Computed properties of Ti8Ru5Ir (P1)

Ti8Ru5Ir was built from Ti4Co3 (R-3) by replacing Co by Ir, then replacing 83.3% of the Ir by Ru in an ordered pattern.

Structure relaxed by r2SCAN in our DFT code. Also run on that structure: the hybrid HSE06 (our DFT code). Relaxed separately: PBEsol (our DFT code).

Computing times, on virtual CPUs of a shared AMD EPYC server
Method | k-points | One run
r2SCAN (our DFT code) | 7×7×7 | 4.4 min on 4 CPUs
r2SCAN (VASP) | 7×7×7 | not given
PBEsol (our DFT code) | 7×7×7 | 4 min on 2 CPUs
HSE06 (our DFT code) | 7×7×7 | 8.6 min on 16 CPUs
One run is the wall time to compute the 14-atom cell from scratch, at fixed geometry with those k-points, plus any analysis of its bands, orbitals and charges, which differs between methods.

HSE06 tends to make a metal's bands too wide and its moments too large, so a GGA is often nearer to measurement. The density of states is a broadened average over interpolated bands, and can be 20% or more from the value at the Fermi level itself. A review of the runs doubts the density of states, as the average over energy may be far from the value at the Fermi level itself, and can even change the other way.

The crystal is triclinic (P1). Its primitive cell in fractional coordinates:
a, b, c = 6.911, 6.909, 6.907 Å; α, β, γ = 113.62°, 113.62°, 113.66°
Ti 0.0011 0.0019 0.003
Ti 0.5035 0.5024 0.5002
Ti 0.0743 0.6424 0.7864
Ti 0.9235 0.3606 0.2126
Ti 0.6392 0.7845 0.0747
Ti 0.3611 0.2141 0.9274
Ti 0.7825 0.0737 0.6407
Ti 0.2155 0.9226 0.3591
Ru 0.5706 0.1422 0.2853
Ru 0.4298 0.8568 0.7142
Ru 0.8589 0.7162 0.431
Ru 0.2841 0.5684 0.1396
Ru 0.7141 0.4302 0.8577
Ir 0.1417 0.2841 0.5681

Method | Formation energy (eV/atom) | Volume per atom (Å³) | Density of states within 0.4 eV of E_F (states/eV per atom)
r2SCAN | −0.750 | 14.69 | 0.63
HSE06 | n/a | n/a | 0.52
PBEsol | −0.681 | 14.38 | 0.65

It has no band gap in r2SCAN, and the states at the Fermi level are mainly Ti d. It has none in HSE06 either.

At 0 K, the machine-learned potential PET-OMat-S finds no imaginary vibration at the zone centre. Its r2SCAN energy of mixing from Ti4Ir3 and Ti4Ru3 in the R-3 structure is −24 meV/atom.